Relaxed structures: Ga4TiO8

In Ga4TiO8, a fraction x of the Ga atoms was replaced by Al. Every composition used one cell of 13 atoms with 4 of these sites, and the atoms and the lattice relaxed.

Ga4TiO8 (C2/m), relaxed in HSE06:
{"group": "C2/m", "cell": {"a": 12.254, "b": 3.022, "c": 9.484, "beta": 124.35}, "sites": [["Ga", "4i", 0.0353, 0.5, 0.7121], ["Ga", "4i", 0.2405, 0, 0.6369], ["O", "4i", 0.0557, 0.5, 0.92], ["O", "4i", 0.1073, 0, 0.6894], ["O", "4i", 0.1456, 0.5, 0.4597], ["O", "4i", 0.1654, 0, 0.2192], ["Ti", "2a", 0, 0, 0]]}

Ga4TiO8 (C2/m), relaxed in r2SCAN:
{"group": "C2/m", "cell": {"a": 12.234, "b": 3.023, "c": 9.494, "beta": 124.29}, "sites": [["Ga", "4i", 0.0357, 0.5, 0.7123], ["Ga", "4i", 0.2402, 0, 0.6362], ["O", "4i", 0.0572, 0.5, 0.9205], ["O", "4i", 0.1075, 0, 0.6889], ["O", "4i", 0.1454, 0.5, 0.4594], ["O", "4i", 0.1657, 0, 0.2201], ["Ti", "2a", 0, 0, 0]]}

Ga4TiO8 (C2/m), relaxed in r2SCAN+rVV10:
{"group": "C2/m", "cell": {"a": 12.17, "b": 3.02, "c": 9.481, "beta": 124.33}, "sites": [["Ga", "4i", 0.0368, 0.5, 0.7138], ["Ga", "4i", 0.2401, 0, 0.6355], ["O", "4i", 0.0591, 0.5, 0.9225], ["O", "4i", 0.1083, 0, 0.6895], ["O", "4i", 0.1449, 0.5, 0.459], ["O", "4i", 0.1651, 0, 0.221], ["Ti", "2a", 0, 0, 0]]}

Ga4TiO8 (C2/m), relaxed in HSEsol:
{"group": "C2/m", "cell": {"a": 12.148, "b": 3.0, "c": 9.409, "beta": 124.26}, "sites": [["Ga", "4i", 0.0353, 0.5, 0.7117], ["Ga", "4i", 0.2405, 0, 0.6366], ["O", "4i", 0.0562, 0.5, 0.9201], ["O", "4i", 0.1071, 0, 0.6883], ["O", "4i", 0.1457, 0.5, 0.4597], ["O", "4i", 0.1654, 0, 0.2195], ["Ti", "2a", 0, 0, 0]]}

AlGa3TiO8 (Cm), relaxed in PBEsol:
{"group": "Cm", "cell": {"a": 12.117, "b": 2.996, "c": 9.442, "beta": 124.22}, "sites": [["Al", "2a", 0.2415, 0, 0.6355], ["Ga", "2a", 0.0384, 0.5, 0.7121], ["Ga", "2a", 0.2589, 0.5, 0.3646], ["Ga", "2a", 0.4663, 0, 0.2884], ["O", "2a", 0.0589, 0.5, 0.9212], ["O", "2a", 0.1127, 0, 0.6877], ["O", "2a", 0.1476, 0.5, 0.4665], ["O", "2a", 0.1624, 0, 0.2208], ["O", "2a", 0.3322, 0.5, 0.7744], ["O", "2a", 0.3537, 0, 0.5455], ["O", "2a", 0.3924, 0.5, 0.3123], ["O", "2a", 0.4384, 0, 0.0751], ["Ti", "2a", 0.4966, 0.5, 0.9957]]}

Al2Ga2TiO8 (C2/m), relaxed in PBEsol:
{"group": "C2/m", "cell": {"a": 12.09, "b": 2.987, "c": 9.37, "beta": 123.91}, "sites": [["Al", "4i", 0.0335, 0.5, 0.7111], ["Ga", "4i", 0.2357, 0, 0.6352], ["O", "4i", 0.0532, 0.5, 0.913], ["O", "4i", 0.0998, 0, 0.6891], ["O", "4i", 0.1418, 0.5, 0.4562], ["O", "4i", 0.17, 0, 0.2172], ["Ti", "2a", 0, 0, 0]]}

Al2Ga2TiO8 (C2/m), relaxed in r2SCAN:
{"group": "C2/m", "cell": {"a": 12.057, "b": 2.985, "c": 9.368, "beta": 123.98}, "sites": [["Al", "4i", 0.0342, 0.5, 0.7114], ["Ga", "4i", 0.2353, 0, 0.6347], ["O", "4i", 0.0535, 0.5, 0.9125], ["O", "4i", 0.0996, 0, 0.6888], ["O", "4i", 0.1413, 0.5, 0.4555], ["O", "4i", 0.1706, 0, 0.218], ["Ti", "2a", 0, 0, 0]]}

Al2Ga2TiO8 (C2/m), relaxed in r2SCAN+rVV10:
{"group": "C2/m", "cell": {"a": 12.005, "b": 2.983, "c": 9.355, "beta": 124.03}, "sites": [["Al", "4i", 0.0352, 0.5, 0.7125], ["Ga", "4i", 0.2353, 0, 0.6341], ["O", "4i", 0.055, 0.5, 0.9139], ["O", "4i", 0.1002, 0, 0.6891], ["O", "4i", 0.1409, 0.5, 0.4551], ["O", "4i", 0.1703, 0, 0.2186], ["Ti", "2a", 0, 0, 0]]}

Al2Ga2TiO8 (C2/m), relaxed in HSEsol:
{"group": "C2/m", "cell": {"a": 11.969, "b": 2.964, "c": 9.288, "beta": 123.92}, "sites": [["Al", "4i", 0.0337, 0.5, 0.7109], ["Ga", "4i", 0.2358, 0, 0.6352], ["O", "4i", 0.0531, 0.5, 0.9127], ["O", "4i", 0.0996, 0, 0.6884], ["O", "4i", 0.1419, 0.5, 0.4563], ["O", "4i", 0.1699, 0, 0.2175], ["Ti", "2a", 0, 0, 0]]}

Al3GaTiO8 (Cm), relaxed in PBEsol:
{"group": "Cm", "cell": {"a": 11.915, "b": 2.962, "c": 9.314, "beta": 123.79}, "sites": [["Al", "2a", 0.0368, 0.5, 0.7111], ["Al", "2a", 0.2371, 0, 0.6341], ["Al", "2a", 0.4676, 0, 0.2896], ["Ga", "2a", 0.2633, 0.5, 0.3661], ["O", "2a", 0.0562, 0.5, 0.9137], ["O", "2a", 0.1046, 0, 0.6867], ["O", "2a", 0.1434, 0.5, 0.4627], ["O", "2a", 0.1672, 0, 0.2189], ["O", "2a", 0.3278, 0.5, 0.7763], ["O", "2a", 0.3575, 0, 0.5494], ["O", "2a", 0.4, 0.5, 0.3124], ["O", "2a", 0.4421, 0, 0.0833], ["Ti", "2a", 0.4966, 0.5, 0.9958]]}

Al3GaTiO8 (Cm), relaxed in r2SCAN:
{"group": "Cm", "cell": {"a": 11.885, "b": 2.96, "c": 9.31, "beta": 123.86}, "sites": [["Al", "2a", 0.0374, 0.5, 0.7114], ["Al", "2a", 0.2368, 0, 0.6338], ["Al", "2a", 0.4667, 0, 0.2893], ["Ga", "2a", 0.2636, 0.5, 0.3667], ["O", "2a", 0.0565, 0.5, 0.9132], ["O", "2a", 0.1042, 0, 0.6862], ["O", "2a", 0.1429, 0.5, 0.4616], ["O", "2a", 0.1679, 0, 0.2194], ["O", "2a", 0.3272, 0.5, 0.7756], ["O", "2a", 0.3579, 0, 0.5498], ["O", "2a", 0.4001, 0.5, 0.3128], ["O", "2a", 0.442, 0, 0.0841], ["Ti", "2a", 0.4969, 0.5, 0.996]]}

Al4TiO8 (C2/m), relaxed in HSEsol:
{"group": "C2/m", "cell": {"a": 11.651, "b": 2.916, "c": 9.175, "beta": 123.77}, "sites": [["Al", "4i", 0.0364, 0.5, 0.7104], ["Al", "4i", 0.2383, 0, 0.6325], ["O", "4i", 0.0603, 0.5, 0.9168], ["O", "4i", 0.1047, 0, 0.6845], ["O", "4i", 0.144, 0.5, 0.4571], ["O", "4i", 0.1695, 0, 0.2252], ["Ti", "2a", 0, 0, 0]]}
